Relaxed structures: MgNiO2

In MgNiO2, every Ni atom was replaced by Mn, Co or Pd. Each began in the structure of MgNiO2, and the atoms and the lattice relaxed within its symmetry.

MgNiO2 (R-3m), spin-polarized, relaxed in PBEsol (VASP):
{"group": "R-3m", "cell": {"a": 2.979, "c": 14.185}, "sites": [["Mg", "3a", 0, 0, 0], ["Ni", "3b", 0, 0, 0.5], ["O", "6c", 0, 0, 0.2501]]}

MgMnO2 (R-3m), spin-polarized, not the ground state, relaxed in PBEsol (VASP):
{"group": "R-3m", "cell": {"a": 3.052, "c": 14.99}, "sites": [["Mg", "3a", 0, 0, 0], ["Mn", "3b", 0, 0, 0.5], ["O", "6c", 0, 0, 0.2547]]}

MgPdO2 (R-3m), relaxed in PBEsol (VASP):
{"group": "R-3m", "cell": {"a": 3.07, "c": 15.186}, "sites": [["Mg", "3a", 0, 0, 0], ["O", "6c", 0, 0, 0.2606], ["Pd", "3b", 0, 0, 0.5]]}

MgPdO2 (R-3m), relaxed in r2SCAN (VASP):
{"group": "R-3m", "cell": {"a": 3.064, "c": 15.372}, "sites": [["Mg", "3a", 0, 0, 0], ["O", "6c", 0, 0, 0.2618], ["Pd", "3b", 0, 0, 0.5]]}

MgPdO2 (R-3m), held on the lattice of MgNiO2, relaxed in PBEsol (VASP):
{"group": "R-3m", "cell": {"a": 2.979, "c": 14.185}, "sites": [["Mg", "3a", 0, 0, 0], ["O", "6c", 0, 0, 0.2618], ["Pd", "3b", 0, 0, 0.5]]}
